Relaxed structures: CaAu2

One point defect at a time was put into CaAu2: Au interstitial; O interstitial; N interstitial. The perfect cell has 24 atoms. Its lattice was held, and the atoms relaxed.

CaAu2 (Imma), relaxed in PBEsol:
{"group": "Imma", "cell": {"a": 4.585, "b": 6.981, "c": 8.147}, "sites": [["Au", "8h", 0, 0.0427, 0.161], ["Ca", "4e", 0, 0.25, 0.5439]]}

A neutral Au interstitial in CaAu2 (Imma), 24-atom cell, relaxed in PBEsol:
{"group": "Fmm2", "cell": {"a": 9.17, "b": 13.963, "c": 16.293}, "sites": [["Au", "4a", 0, 0, 0.7957], ["Au", "8c", 0, 0.1092, 0.9516], ["Au", "8c", 0, 0.1094, 0.2905], ["Au", "8c", 0, 0.1421, 0.4594], ["Au", "8c", 0, 0.1931, 0.7924], ["Au", "16e", 0.2345, 0.1046, 0.7124], ["Au", "16e", 0.2451, 0.1352, 0.0472], ["Ca", "4a", 0, 0, 0.121], ["Ca", "4a", 0, 0, 0.6053], ["Ca", "8b", 0.25, 0.25, 0.3837], ["Ca", "8c", 0, 0.2454, 0.1244], ["Ca", "8d", 0.2238, 0, 0.3931]]}

A neutral Au interstitial in CaAu2 (Imma), 24-atom cell, relaxed in r2SCAN:
{"group": "Fmm2", "cell": {"a": 9.227, "b": 14.148, "c": 16.438}, "sites": [["Au", "4a", 0, 0, 0.7948], ["Au", "8c", 0, 0.1087, 0.9522], ["Au", "8c", 0, 0.1136, 0.2913], ["Au", "8c", 0, 0.1378, 0.4603], ["Au", "8c", 0, 0.1906, 0.7925], ["Au", "16e", 0.2365, 0.1057, 0.7117], ["Au", "16e", 0.2449, 0.1332, 0.0468], ["Ca", "4a", 0, 0, 0.1228], ["Ca", "4a", 0, 0, 0.6068], ["Ca", "8b", 0.25, 0.25, 0.3853], ["Ca", "8c", 0, 0.2457, 0.1239], ["Ca", "8d", 0.2242, 0, 0.3907]]}

A neutral O interstitial in CaAu2 (Imma), 24-atom cell, relaxed in PBEsol:
25
Lattice="4.5848 -6.9813 0 4.5848 6.9813 0 -4.5848 0 8.1467" pbc="T T T"
Ca 4.585 5.159 0.08
Ca 4.585 -1.805 0.453
Au 2.408 -3.887 1.339
Au 2.177 3.094 1.339
Au 2.042 0.282 1.376
Au 7.127 0.282 1.376
O 4.585 -1.573 2.598
Au 4.585 0.606 2.668
Au 4.585 3.321 2.72
Au 0 1.923 2.784
Au 0 -0.933 2.867
Ca 2.745 -1.886 3.696
Ca 1.84 5.095 3.696
Ca 2.045 -5.213 4.473
Ca 2.54 1.768 4.473
Au 0 -2.671 5.343
Au 0 0.266 5.319
Au 0 3.214 5.339
Au 4.585 -0.232 5.522
Au 2.277 -3.228 6.809
Au 2.308 3.753 6.809
Au -2.193 -0.326 6.866
Au 2.193 -0.326 6.866
Ca 0 -5.211 7.724
Ca 0 1.72 7.985

A neutral O interstitial in CaAu2 (Imma), 24-atom cell, relaxed in r2SCAN:
25
Lattice="4.6134 -7.0742 0 4.6134 7.0742 0 -4.6134 0 8.2188" pbc="T T T"
Ca 4.613 5.251 0.098
Ca 4.613 -1.807 0.455
Au 2.427 -3.912 1.337
Au 2.186 3.162 1.337
Au 2.048 0.308 1.404
Au 7.178 0.308 1.404
O 4.613 -1.578 2.61
Au 4.613 0.641 2.687
Au 4.613 3.377 2.728
Au 0 1.963 2.793
Au 0 -0.94 2.909
Ca 2.773 -1.915 3.719
Ca 1.84 5.159 3.719
Ca 2.091 -5.303 4.504
Ca 2.522 1.771 4.504
Au 0 -2.909 5.408
Au 0 0.152 5.424
Au 0 3.248 5.351
Au 4.613 -0.187 5.561
Au 2.326 -3.267 6.862
Au 2.288 3.808 6.862
Au -2.238 -0.298 6.955
Au 2.238 -0.298 6.955
Ca 0 -5.254 7.786
Ca 0 1.76 8.041

A neutral N interstitial in CaAu2 (Imma), 24-atom cell, relaxed in PBEsol:
25
Lattice="4.5848 -6.9813 0 4.5848 6.9813 0 -4.5848 0 8.1467" pbc="T T T"
Ca 4.585 5.091 0.053
Ca 4.586 -1.918 0.673
Au 2.191 -3.956 1.333
Au 2.256 0.173 1.262
Au 6.913 0.174 1.26
Au 2.395 3.022 1.332
Au -0.001 -0.487 2.685
Au 4.585 0.624 2.705
Au 0.001 2.247 2.727
N 4.583 -2.678 2.85
Au 4.585 3.656 2.858
Ca 2.667 -1.775 3.699
Ca 1.916 5.205 3.696
Ca 2.03 -5.143 4.451
Ca 2.555 1.838 4.451
Au 0 0.463 5.218
Au 0 -2.366 5.453
Au 4.585 -0.21 5.463
Au 0 3.373 5.461
Au -2.147 -0.436 6.735
Au 2.147 -0.438 6.734
Au 2.185 -3.285 6.84
Au 2.4 3.698 6.841
Ca 0 -5.33 7.815
Ca 0.001 1.65 7.928
